Relaxed structures: LiYGa4

One point defect at a time was put into LiYGa4: Li vacancy; Y-on-Ga antisite (7-fold site); Y vacancy. The perfect cell has 36 atoms. Its lattice was held, and the atoms relaxed.

LiYGa4 (P-6m2), relaxed in PBE (GPAW):
{"group": "P-6m2", "cell": {"a": 4.365, "c": 6.901}, "sites": [["Ga", "2h", "1/3", "2/3", 0.3083], ["Ga", "2i", "2/3", "1/3", 0.2217], ["Li", "1b", 0, 0, 0.5], ["Y", "1a", 0, 0, 0]]}

A neutral Li vacancy in LiYGa4 (P-6m2), 36-atom cell, relaxed in PBE (GPAW):
{"group": "P-62m", "cell": {"a": 7.561, "c": 13.801}, "sites": [["Ga", "6i", 0, 0.3283, 0.0949], ["Ga", "6i", 0, 0.3335, 0.4036], ["Ga", "6i", 0, 0.6643, 0.1375], ["Ga", "6i", 0, 0.667, 0.3586], ["Li", "1b", 0, 0, 0.5], ["Li", "2c", "1/3", "2/3", 0], ["Li", "2d", "1/3", "2/3", 0.5], ["Y", "2e", 0, 0, 0.2477], ["Y", "4h", "1/3", "2/3", 0.2491]]}

A neutral Y-on-Ga antisite (7-fold site) in LiYGa4 (P-6m2), 36-atom cell, relaxed in PBE (GPAW):
{"group": "P31m", "cell": {"a": 7.561, "c": 13.801}, "sites": [["Ga", "1a", 0, 0, 0.4351], ["Ga", "1a", 0, 0, 0.6566], ["Ga", "1a", 0, 0, 0.8524], ["Ga", "2b", "1/3", "2/3", 0.1433], ["Ga", "2b", "1/3", "2/3", 0.3465], ["Ga", "2b", "1/3", "2/3", 0.6498], ["Ga", "2b", "1/3", "2/3", 0.8438], ["Ga", "3c", 0, 0.3169, 0.3576], ["Ga", "3c", 0, 0.3236, 0.1153], ["Ga", "3c", 0, 0.3243, 0.6095], ["Ga", "3c", 0, 0.335, 0.8876], ["Li", "3c", 0, 0.6116, 0.2424], ["Li", "3c", 0, 0.6685, 0.7486], ["Y", "1a", 0, 0, 0.2231], ["Y", "3c", 0, 0.6399, 0.4944], ["Y", "3c", 0, 0.6675, 0.9998]]}

A neutral Y vacancy in LiYGa4 (P-6m2), 36-atom cell, relaxed in PBE (GPAW):
{"group": "P-62m", "cell": {"a": 7.561, "c": 13.801}, "sites": [["Ga", "6i", 0, 0.3336, 0.3438], ["Ga", "6i", 0, 0.3462, 0.1494], ["Ga", "6i", 0, 0.667, 0.3876], ["Ga", "6i", 0, 0.6941, 0.1005], ["Li", "2e", 0, 0, 0.2375], ["Li", "4h", "1/3", "2/3", 0.2473], ["Y", "1b", 0, 0, 0.5], ["Y", "2c", "1/3", "2/3", 0], ["Y", "2d", "1/3", "2/3", 0.5]]}
